Tetragonal Au2CdGeTe4 from first principles

This crystal was built from Cu2CdGeTe4 (I-42m) by replacing Cu by Au.

r2SCAN: meta-GGA DFT (VASP), gave the structure
PBEsol: plane-wave DFT (Quantum ESPRESSO), relaxed for itself
PET-OMat-S: machine-learned potential, relaxed for itself
LDA: plane-wave DFT (GPAW), at the r2SCAN geometry

Computing times, on virtual CPUs of a shared Intel Xeon server
Method | k-points | One run
r2SCAN (VASP) | 8×8×8 | not given
r2SCAN (GPAW) | 8×8×8 | 4.4 min on 8 CPUs
PBEsol (Quantum ESPRESSO) | 8×8×8 | not given
LDA (GPAW) | 8×8×8 | 7 min on 2 CPUs
SCAN (VASP) | 8×8×8 | not given
HSE06 (VASP) | 8×8×8 | not given
PET-OMat-S | n/a | under 1 s on 1 CPU
One run is the wall time to compute the 8-atom cell from scratch, at fixed geometry with those k-points, plus any analysis of its bands, orbitals and charges, which differs between methods. HSE06 (VASP) takes its exact exchange from every second k-point along each axis.

The density of states is a broadened average over interpolated bands, and can be 20% or more from the value at the Fermi level itself.

The crystal is tetragonal, I-42m (No. 121), with a = 6.371 Å, c = 12.462 Å. Its sites are Au 4d (0, 1/2, 1/4); Ge 2b (0, 0, 1/2); Cd 2a (0, 0, 0); Te 8i (0.265, 0.265, 0.1282).

Property | Method and value
Formation energy (eV/atom) | r2SCAN gives −0.155, PBEsol gives −0.047, PET-OMat-S gives −0.151
Volume per atom (Å³) | r2SCAN gives 31.61, PBEsol gives 31.16, PET-OMat-S gives 32.72
Density of states at E_F (states/eV per atom) | r2SCAN gives 0.07, PBEsol gives 0.15, LDA gives 0.15
Highest phonon at Γ (cm⁻¹) | PET-OMat-S gives 194

It has no band gap in r2SCAN, and the states at the Fermi level are mainly Te p and Au d. It has none in HSE06 either.

At 0 K, local-orbital PBEsol in the program SIESTA finds no imaginary vibration at the zone centre, though PET-OMat-S finds a vibration that is very soft or unstable.